Relaxed structures: HfTe2

One point defect at a time was put into a sheet of HfTe2: Te vacancy; Hf vacancy; Te-on-Hf antisite. The perfect cell has 36 atoms. Its lattice was held, and the atoms relaxed.

A sheet of HfTe2, relaxed in PBEsol (GPAW):
36
Lattice="0 13.3935 0 -11.5991 -6.6968 0 0 0 16.5841" pbc="T T F"
Te -7.733 -4.465 6.507
Te -9.666 -1.116 6.507
Te -5.8 -1.116 6.507
Te -1.933 -1.116 6.507
Te -7.733 2.232 6.507
Te -3.866 2.232 6.507
Te 0 2.232 6.507
Te -9.666 5.581 6.507
Te -5.8 5.581 6.507
Te -1.933 5.581 6.507
Te -3.866 8.929 6.507
Te 0 8.929 6.507
Hf -9.666 -3.348 8.292
Hf -5.8 -3.348 8.292
Hf -7.733 0 8.292
Hf -3.866 0 8.292
Hf 0 0 8.292
Hf -9.666 3.348 8.292
Hf -5.8 3.348 8.292
Hf -1.933 3.348 8.292
Hf -7.733 6.697 8.292
Hf -3.866 6.697 8.292
Hf 0 6.697 8.292
Hf -1.933 10.045 8.292
Te -9.666 -5.581 10.078
Te -7.733 -2.232 10.078
Te -3.866 -2.232 10.078
Te -9.666 1.116 10.078
Te -5.8 1.116 10.078
Te -1.933 1.116 10.078
Te -7.733 4.465 10.078
Te -3.866 4.465 10.078
Te 0 4.465 10.078
Te -5.8 7.813 10.078
Te -1.933 7.813 10.078
Te 0 11.161 10.078
